Relaxed structures: LaCrGe3

The amount of W in LaCrGe3 was varied, by putting it in place of one Cr atom in cells of 30 and 20 atoms. In each cell the atoms and the lattice relaxed.

LaCrGe3 (P63/mmc), spin-polarized, relaxed in PBEsol (VASP):
{"group": "P6_3/mmc", "cell": {"a": 6.126, "c": 5.651}, "sites": [["Cr", "2a", 0, 0, 0], ["Ge", "6h", 0.1912, 0.3824, 0.25], ["La", "2d", "1/3", "2/3", 0.75]]}

W substituting for Cr in LaCrGe3 (P63/mmc), 16.7% W, spin-polarized, relaxed in PBEsol (VASP):
{"group": "R-3", "cell": {"a": 10.646, "c": 17.034}, "sites": [["Cr", "3b", 0, 0, 0.5], ["Cr", "6c", 0, 0, 0.168], ["Cr", "6c", 0, 0, 0.3336], ["Ge", "18f", 0.0001, 0.8042, 0.0871], ["Ge", "18f", 0.0017, 0.1914, 0.25], ["Ge", "18f", 0.0017, 0.8105, 0.4175], ["La", "18f", 0.0002, 0.331, 0.0822], ["W", "3a", 0, 0, 0]]}

W substituting for Cr in LaCrGe3 (P63/mmc), 25% W, spin-polarized, relaxed in PBEsol (VASP):
{"group": "P-3m1", "cell": {"a": 6.152, "c": 11.406}, "sites": [["Cr", "1b", 0, 0, 0.5], ["Cr", "2c", 0, 0, 0.2539], ["Ge", "6i", 0.1916, 0.3831, 0.6247], ["Ge", "6i", 0.1938, 0.3877, 0.1321], ["La", "2d", "1/3", "2/3", 0.3769], ["La", "2d", "1/3", "2/3", 0.8773], ["W", "1a", 0, 0, 0]]}
